Relaxed structures: VHf2NbC4

Biaxial strain was applied to VHf2NbC4 in the (001) plane. Positive strain is tensile. Indices refer to the conventional cell of the ordered crystal (Pmmm). On the tetragonal axes of the simpler crystal in which V and Nb aren't told apart, (001) is of the type {100}. The atoms and the rest of the lattice relaxed, so that the only stress is the imposed one.

VHf2NbC4 (Pmmm), -1% biaxial strain in the (001) plane, relaxed in r2SCAN (VASP):
{"group": "Pmmm", "cell": {"a": 3.15, "b": 4.434, "c": 6.387}, "sites": [["C", "1e", 0, 0.5, 0], ["C", "1g", 0, 0.5, 0.5], ["C", "2s", 0.5, 0, 0.2574], ["Hf", "2t", 0.5, 0.5, 0.2546], ["Nb", "1a", 0, 0, 0], ["V", "1c", 0, 0, 0.5]]}

VHf2NbC4 (Pmmm), -1% biaxial strain in the (001) plane, relaxed in PBEsol (GPAW):
{"group": "Pmmm", "cell": {"a": 3.134, "b": 4.411, "c": 6.356}, "sites": [["C", "1e", 0, 0.5, 0], ["C", "1g", 0, 0.5, 0.5], ["C", "2s", 0.5, 0, 0.2571], ["Hf", "2t", 0.5, 0.5, 0.254], ["Nb", "1a", 0, 0, 0], ["V", "1c", 0, 0, 0.5]]}

VHf2NbC4 (Pmmm), -2% biaxial strain in the (001) plane, relaxed in r2SCAN (VASP):
{"group": "Pmmm", "cell": {"a": 3.118, "b": 4.389, "c": 6.423}, "sites": [["C", "1e", 0, 0.5, 0], ["C", "1g", 0, 0.5, 0.5], ["C", "2s", 0.5, 0, 0.2576], ["Hf", "2t", 0.5, 0.5, 0.2548], ["Nb", "1a", 0, 0, 0], ["V", "1c", 0, 0, 0.5]]}

VHf2NbC4 (Pmmm), -2% biaxial strain in the (001) plane, relaxed in PBEsol (GPAW):
{"group": "Pmmm", "cell": {"a": 3.103, "b": 4.366, "c": 6.394}, "sites": [["C", "1e", 0, 0.5, 0], ["C", "1g", 0, 0.5, 0.5], ["C", "2s", 0.5, 0, 0.2573], ["Hf", "2t", 0.5, 0.5, 0.2542], ["Nb", "1a", 0, 0, 0], ["V", "1c", 0, 0, 0.5]]}

VHf2NbC4 (Pmmm), -3% biaxial strain in the (001) plane, relaxed in r2SCAN (VASP):
{"group": "Pmmm", "cell": {"a": 3.086, "b": 4.345, "c": 6.461}, "sites": [["C", "1e", 0, 0.5, 0], ["C", "1g", 0, 0.5, 0.5], ["C", "2s", 0.5, 0, 0.258], ["Hf", "2t", 0.5, 0.5, 0.255], ["Nb", "1a", 0, 0, 0], ["V", "1c", 0, 0, 0.5]]}

VHf2NbC4 (Pmmm), -3% biaxial strain in the (001) plane, relaxed in PBEsol (GPAW):
{"group": "Pmmm", "cell": {"a": 3.071, "b": 4.322, "c": 6.435}, "sites": [["C", "1e", 0, 0.5, 0], ["C", "1g", 0, 0.5, 0.5], ["C", "2s", 0.5, 0, 0.2576], ["Hf", "2t", 0.5, 0.5, 0.2544], ["Nb", "1a", 0, 0, 0], ["V", "1c", 0, 0, 0.5]]}

VHf2NbC4 (Pmmm), -3% biaxial strain in the (001) plane, other dimensions held, relaxed in r2SCAN (VASP):
{"group": "Pmmm", "cell": {"a": 3.086, "b": 4.345, "c": 6.353}, "sites": [["C", "1e", 0, 0.5, 0], ["C", "1g", 0, 0.5, 0.5], ["C", "2s", 0.5, 0, 0.2587], ["Hf", "2t", 0.5, 0.5, 0.2546], ["Nb", "1a", 0, 0, 0], ["V", "1c", 0, 0, 0.5]]}

VHf2NbC4 (Pmmm), -3% biaxial strain in the (001) plane, other dimensions held, relaxed in PBEsol (GPAW):
{"group": "Pmmm", "cell": {"a": 3.071, "b": 4.322, "c": 6.32}, "sites": [["C", "1e", 0, 0.5, 0], ["C", "1g", 0, 0.5, 0.5], ["C", "2s", 0.5, 0, 0.2583], ["Hf", "2t", 0.5, 0.5, 0.254], ["Nb", "1a", 0, 0, 0], ["V", "1c", 0, 0, 0.5]]}
